Magnetic moments of GdTi2F11 (Ibam)

The starting structure is that of LaZr2F11 (Ibam), with La replaced by Gd, and Zr replaced by Ti.

Method
VASP relaxed the atoms and the lattice in PBE+U, with PBE PAW potentials (F, Ti_pv, Gd), a 520 eV cutoff, Gaussian smearing of 0.05 eV, U = 6 eV on Gd f and 4×4×4 k-points along the computed cell's own vectors. The spins are collinear and spin–orbit coupling is left out, so no moment has an orbital part. An atom's moment is the part within a sphere round it, so the atoms' moments needn't add up to the cell's. In a test, a search of spin orders like the one below ended with antiparallel spins for three in four known antiferromagnets, and with parallel ones for seven in eight ferromagnets.

Computing times, on virtual CPUs of a shared server
Method | k-points | Work | Runs | Total CPU time
PBE+U (VASP) | 4×4×4 | 1 cell of 28 atoms, relaxed | 3 | 7.2 h
A total includes any relaxation, mostly from another method's geometry, and further runs for band edges, spin states, other properties or references, whose cells and meshes can differ.

The PBE+U formation energy is against the pure elements, each relaxed by the same method. It includes the fitted corrections of Wang et al. (2021) that the Materials Project uses: −0.462 eV for each F. In a test on known compounds, such values lay typically 0.05 eV per atom from measured enthalpies, and over 0.18 in one case of ten. It doesn't show whether the crystal is stable against other compounds.

Results
Net spin moment of the 28-atom cell: PBE+U gives 14.00 μB
Formation energy: PBE+U gives −3.854 eV/atom
Volume: PBE+U gives 13.65 Å³ per atom

In PBE+U the state given has parallel spins, and a gap at the computed k-points. Its spins started with sizes of 0.6 μB on Ti and 7 μB on Gd. The crystal was first relaxed from a start with parallel spins, and one other pattern of signs was then tried at that geometry. The first state is the one given. The other had antiparallel spins that cancel, and lay within 1 meV per atom of Gd of it, above or below. So small a difference leaves the true order open. The relaxation kept the symmetry of the atoms and their starting spins. Any distortions of under 0.02 Å were then averaged out.

Structure
The crystal is orthorhombic, Ibam (No. 72), with a = 7.467 Å, b = 9.729 Å, c = 10.523 Å. These and the sites are of the conventional cell, and the computed one has 28 atoms.

Element | Site | Position | Spin moment in PBE+U (μB)
F | 4c | 0, 0, 0 | 0.00
F | 8j | 0.1257, 0.2169, 0 | 0.00
F | 16k | 0.2574, 0.0816, 0.3718 | 0.00
F | 16k | 0.3938, 0.1846, 0.1329 | 0.00
Ti | 8j | 0.3720, 0.3193, 0 | 0.00
Gd | 4b | 0, 1/2, 1/4 | 6.83